Relaxed structures: Fe5Co2Ni5

In Fe5Co2Ni5, a fraction x of the Co atoms was replaced by Mn. Every composition used one cell of 12 atoms with 2 of these sites, and the atoms and the lattice relaxed.

Fe5Co2Ni5 (C2/m), spin-polarized, relaxed in PBEsol:
{"group": "C2/m", "cell": {"a": 10.542, "b": 3.545, "c": 7.712, "beta": 116.39}, "sites": [["Co", "4i", 0.1692, 0, 0.5043], ["Fe", "2a", 0, 0, 0], ["Fe", "4i", 0.0806, 0, 0.7462], ["Fe", "4i", 0.2457, 0, 0.2502], ["Ni", "2d", 0, 0.5, 0.5], ["Ni", "4i", 0.0831, 0.5, 0.252], ["Ni", "4i", 0.1663, 0.5, 0.9981]]}

Fe5MnCoNi5 (Cm), spin-polarized, relaxed in r2SCAN:
{"group": "Cm", "cell": {"a": 10.863, "b": 3.509, "c": 8.023, "beta": 116.28}, "sites": [["Co", "2a", 0.3394, 0.5, 0.4966], ["Fe", "2a", 0.0003, 0, 0.0026], ["Fe", "2a", 0.0809, 0, 0.7574], ["Fe", "2a", 0.2467, 0, 0.2422], ["Fe", "2a", 0.2577, 0.5, 0.759], ["Fe", "2a", 0.4138, 0.5, 0.2448], ["Mn", "2a", 0.1663, 0, 0.4981], ["Ni", "2a", 0.08, 0.5, 0.2475], ["Ni", "2a", 0.1673, 0.5, 0.0001], ["Ni", "2a", 0.3306, 0, 0.9977], ["Ni", "2a", 0.419, 0, 0.7503], ["Ni", "2a", 0.4982, 0, 0.5036]]}
